Relaxed structures: AuGaS3

In AuGaS3, every Ga atom was replaced by Al or In. Each began in the structure of AuGaS3, and the atoms and the lattice relaxed within its symmetry.

AuGaS3 (Cc), unstable to distortion according to a learned potential, relaxed in PBEsol (VASP):
{"group": "Cc", "cell": {"a": 5.504, "b": 11.266, "c": 6.851, "beta": 112.01}, "sites": [["Au", "4a", 0.2668, 0.2482, 0.8998], ["Ga", "4a", 0.0868, 0.4758, 0.1583], ["S", "4a", 0.0146, 0.1084, 0.6452], ["S", "4a", 0.1607, 0.358, 0.463], ["S", "4a", 0.4032, 0.124, 0.3337]]}

AuInS3 (C2/c), unstable to distortion according to a learned potential, relaxed in PBEsol (VASP):
{"group": "C2/c", "cell": {"a": 5.35, "b": 11.776, "c": 7.205, "beta": 108.94}, "sites": [["Au", "4b", 0, 0.5, 0], ["In", "4e", 0, 0.2195, 0.25], ["S", "4e", 0, 0.3712, 0.75], ["S", "8f", 0.1833, 0.1139, 0.5761]]}

AuInS3 (Cc), held on the lattice of AuGaS3, relaxed in PBEsol (VASP):
{"group": "Cc", "cell": {"a": 5.504, "b": 11.267, "c": 6.851, "beta": 112.01}, "sites": [["Au", "4a", 0.2871, 0.25, 0.9], ["In", "4a", 0.0346, 0.4731, 0.1496], ["S", "4a", 0.0369, 0.1079, 0.6502], ["S", "4a", 0.1843, 0.356, 0.4775], ["S", "4a", 0.3891, 0.1449, 0.3227]]}
